Relaxed structures: Li4Fe3CoO8

A uniaxial stress strained Li4Fe3CoO8 along [0001]. Positive strain is tensile. Indices refer to the conventional cell of the ordered crystal (R-3m). On the cubic axes of the simpler crystal in which Li and Fe aren't told apart, [0001] is of the type <111>. The atoms and the rest of the lattice relaxed, so that the only stress is the imposed one.

Li4Fe3CoO8 (R-3m), spin-polarized, relaxed in PBEsol (Quantum ESPRESSO):
{"group": "R-3m", "cell": {"a": 5.767, "c": 14.397}, "sites": [["Co", "3a", 0, 0, 0], ["Fe", "9e", 0, 0.5, 0], ["Li", "3b", 0, 0, 0.5], ["Li", "9d", 0, 0.5, 0.5], ["O", "6c", 0, 0, 0.2564], ["O", "18h", 0.015, 0.5075, 0.7433]]}

Li4Fe3CoO8 (R-3m), -1% uniaxial strain along [0001], spin-polarized, relaxed in PBEsol (Quantum ESPRESSO):
{"group": "R-3m", "cell": {"a": 5.778, "c": 14.257}, "sites": [["Co", "3a", 0, 0, 0], ["Fe", "9e", 0, 0.5, 0], ["Li", "3b", 0, 0, 0.5], ["Li", "9d", 0, 0.5, 0.5], ["O", "6c", 0, 0, 0.2561], ["O", "18h", 0.015, 0.5075, 0.7436]]}

Li4Fe3CoO8 (R-3m), -0.5% uniaxial strain along [0001], spin-polarized, relaxed in PBEsol (Quantum ESPRESSO):
{"group": "R-3m", "cell": {"a": 5.772, "c": 14.329}, "sites": [["Co", "3a", 0, 0, 0], ["Fe", "9e", 0, 0.5, 0], ["Li", "3b", 0, 0, 0.5], ["Li", "9d", 0, 0.5, 0.5], ["O", "6c", 0, 0, 0.2562], ["O", "18h", 0.0151, 0.5075, 0.7435]]}

Li4Fe3CoO8 (R-3m), +0.5% uniaxial strain along [0001], spin-polarized, relaxed in PBEsol (Quantum ESPRESSO):
{"group": "R-3m", "cell": {"a": 5.764, "c": 14.473}, "sites": [["Co", "3a", 0, 0, 0], ["Fe", "9e", 0, 0.5, 0], ["Li", "3b", 0, 0, 0.5], ["Li", "9d", 0, 0.5, 0.5], ["O", "6c", 0, 0, 0.2565], ["O", "18h", 0.0151, 0.5075, 0.7431]]}

Li4Fe3CoO8 (R-3m), +1% uniaxial strain along [0001], spin-polarized, relaxed in PBEsol (Quantum ESPRESSO):
{"group": "R-3m", "cell": {"a": 5.76, "c": 14.545}, "sites": [["Co", "3a", 0, 0, 0], ["Fe", "9e", 0, 0.5, 0], ["Li", "3b", 0, 0, 0.5], ["Li", "9d", 0, 0.5, 0.5], ["O", "6c", 0, 0, 0.2565], ["O", "18h", 0.015, 0.5075, 0.7429]]}

Li4Fe3CoO8 (R-3m), +1% uniaxial strain along [0001], other dimensions held, spin-polarized, relaxed in PBEsol (Quantum ESPRESSO):
{"group": "R-3m", "cell": {"a": 5.769, "c": 14.545}, "sites": [["Co", "3a", 0, 0, 0], ["Fe", "9e", 0, 0.5, 0], ["Li", "3b", 0, 0, 0.5], ["Li", "9d", 0, 0.5, 0.5], ["O", "6c", 0, 0, 0.2563], ["O", "18h", 0.015, 0.5075, 0.7427]]}
